Relaxed structures: Fe

Films of Fe with (001) faces were cut to different thicknesses. Each has the bulk's composition, and bare surfaces. The in-plane lattice was held at the bulk's, and all atoms relaxed.

The (001) surface of Fe (Im-3m), 21.3 Å film, spin-polarized, relaxed in PBE (Quantum ESPRESSO):
15
Lattice="2.8334 0 0 0 2.8334 0 0 0 32.8338" pbc="T T F"
Fe 1.417 1.417 6.423
Fe 0 0 7.82
Fe 1.417 1.417 9.285
Fe 0 0 10.724
Fe 1.417 1.417 12.147
Fe 0 0 13.572
Fe 1.417 1.417 14.994
Fe 0 0 16.417
Fe 1.417 1.417 17.84
Fe 0 0 19.262
Fe 1.417 1.417 20.687
Fe 0 0 22.11
Fe 1.417 1.417 23.548
Fe 0 0 25.013
Fe 1.417 1.417 26.411
